Relaxed structures: Ir3Ge

One point defect at a time was put into Ir3Ge: Ge vacancy; Ir vacancy (13-fold site). The perfect cell has 32 atoms. Its lattice was held, and the atoms relaxed.

Ir3Ge (I4/mcm), relaxed in r2SCAN+D3(BJ)-ATM:
{"group": "I4/mcm", "cell": {"a": 5.272, "c": 8.171}, "sites": [["Ge", "4b", 0, 0.5, 0.25], ["Ir", "4a", 0, 0, 0.25], ["Ir", "8h", 0.1872, 0.3128, 0.5]]}

A neutral Ge vacancy in Ir3Ge (I4/mcm), 32-atom cell, relaxed in r2SCAN:
{"group": "I-4m2", "cell": {"a": 7.471, "c": 16.366}, "sites": [["Ge", "2a", 0, 0, 0], ["Ge", "2b", 0, 0, 0.5], ["Ge", "2c", 0, 0.5, 0.25], ["Ge", "4e", 0, 0, 0.2498], ["Ge", "4f", 0, 0.5, 0.502], ["Ir", "8g", 0.249, 0.249, 0], ["Ir", "8h", 0.246, 0.254, 0.75], ["Ir", "8i", 0, 0.1861, 0.3752], ["Ir", "8i", 0, 0.1922, 0.8738], ["Ir", "8i", 0, 0.312, 0.1252], ["Ir", "8i", 0, 0.316, 0.6295]]}

A neutral Ge vacancy in Ir3Ge (I4/mcm), 32-atom cell, relaxed in PBEsol:
{"group": "I-4m2", "cell": {"a": 7.44, "c": 16.33}, "sites": [["Ge", "2a", 0, 0, 0], ["Ge", "2b", 0, 0, 0.5], ["Ge", "2c", 0, 0.5, 0.25], ["Ge", "4e", 0, 0, 0.2497], ["Ge", "4f", 0, 0.5, 0.5019], ["Ir", "8g", 0.2493, 0.2493, 0], ["Ir", "8h", 0.2451, 0.2549, 0.75], ["Ir", "8i", 0, 0.1872, 0.3751], ["Ir", "8i", 0, 0.1929, 0.874], ["Ir", "8i", 0, 0.3109, 0.1254], ["Ir", "8i", 0, 0.3151, 0.6296]]}

A neutral Ge vacancy in Ir3Ge (I4/mcm), 32-atom cell, relaxed in r2SCAN+D3(BJ)-ATM:
{"group": "I-4m2", "cell": {"a": 7.455, "c": 16.341}, "sites": [["Ge", "2a", 0, 0, 0], ["Ge", "2b", 0, 0, 0.5], ["Ge", "2c", 0, 0.5, 0.25], ["Ge", "4e", 0, 0, 0.2497], ["Ge", "4f", 0, 0.5, 0.502], ["Ir", "8g", 0.249, 0.249, 0], ["Ir", "8h", 0.246, 0.254, 0.75], ["Ir", "8i", 0, 0.1862, 0.3753], ["Ir", "8i", 0, 0.1924, 0.8738], ["Ir", "8i", 0, 0.3119, 0.1253], ["Ir", "8i", 0, 0.3157, 0.6294]]}

A neutral Ir vacancy (13-fold site) in Ir3Ge (I4/mcm), 32-atom cell, relaxed in r2SCAN:
{"group": "Imm2", "cell": {"a": 7.471, "b": 16.366, "c": 7.471}, "sites": [["Ge", "4d", 0, 0.1255, 0.498], ["Ge", "4d", 0, 0.1281, 0.0088], ["Ge", "4d", 0, 0.3781, 0.491], ["Ge", "4d", 0, 0.3892, 0.0329], ["Ir", "2a", 0, 0, 0.1847], ["Ir", "2a", 0, 0, 0.8163], ["Ir", "2b", 0, 0.5, 0.8149], ["Ir", "4c", 0.1877, 0, 0.4975], ["Ir", "4c", 0.1905, 0.5, 0.4959], ["Ir", "4d", 0, 0.25, 0.3092], ["Ir", "4d", 0, 0.2534, 0.683], ["Ir", "8e", 0.1845, 0.2545, 0.9957], ["Ir", "8e", 0.2453, 0.1245, 0.7478], ["Ir", "8e", 0.2487, 0.3754, 0.7473]]}

A neutral Ir vacancy (13-fold site) in Ir3Ge (I4/mcm), 32-atom cell, relaxed in PBEsol:
{"group": "Imm2", "cell": {"a": 7.44, "b": 16.33, "c": 7.44}, "sites": [["Ge", "4d", 0, 0.1255, 0.4978], ["Ge", "4d", 0, 0.128, 0.0084], ["Ge", "4d", 0, 0.3778, 0.4906], ["Ge", "4d", 0, 0.3894, 0.0323], ["Ir", "2a", 0, 0, 0.1861], ["Ir", "2a", 0, 0, 0.8148], ["Ir", "2b", 0, 0.5, 0.812], ["Ir", "4c", 0.1893, 0, 0.4977], ["Ir", "4c", 0.1915, 0.5, 0.4953], ["Ir", "4d", 0, 0.2498, 0.3085], ["Ir", "4d", 0, 0.2534, 0.6846], ["Ir", "8e", 0.1855, 0.2545, 0.9962], ["Ir", "8e", 0.2446, 0.1247, 0.7484], ["Ir", "8e", 0.248, 0.3755, 0.7475]]}

A neutral Ir vacancy (13-fold site) in Ir3Ge (I4/mcm), 32-atom cell, relaxed in r2SCAN+D3(BJ)-ATM:
{"group": "Imm2", "cell": {"a": 7.455, "b": 16.341, "c": 7.455}, "sites": [["Ge", "4d", 0, 0.1257, 0.4979], ["Ge", "4d", 0, 0.1281, 0.0087], ["Ge", "4d", 0, 0.3781, 0.491], ["Ge", "4d", 0, 0.3894, 0.0331], ["Ir", "2a", 0, 0, 0.1846], ["Ir", "2a", 0, 0, 0.8154], ["Ir", "2b", 0, 0.5, 0.8147], ["Ir", "4c", 0.1875, 0, 0.4978], ["Ir", "4c", 0.1906, 0.5, 0.4954], ["Ir", "4d", 0, 0.2501, 0.3089], ["Ir", "4d", 0, 0.2536, 0.6831], ["Ir", "8e", 0.1847, 0.2547, 0.9958], ["Ir", "8e", 0.2451, 0.1247, 0.7482], ["Ir", "8e", 0.2489, 0.3754, 0.7472]]}
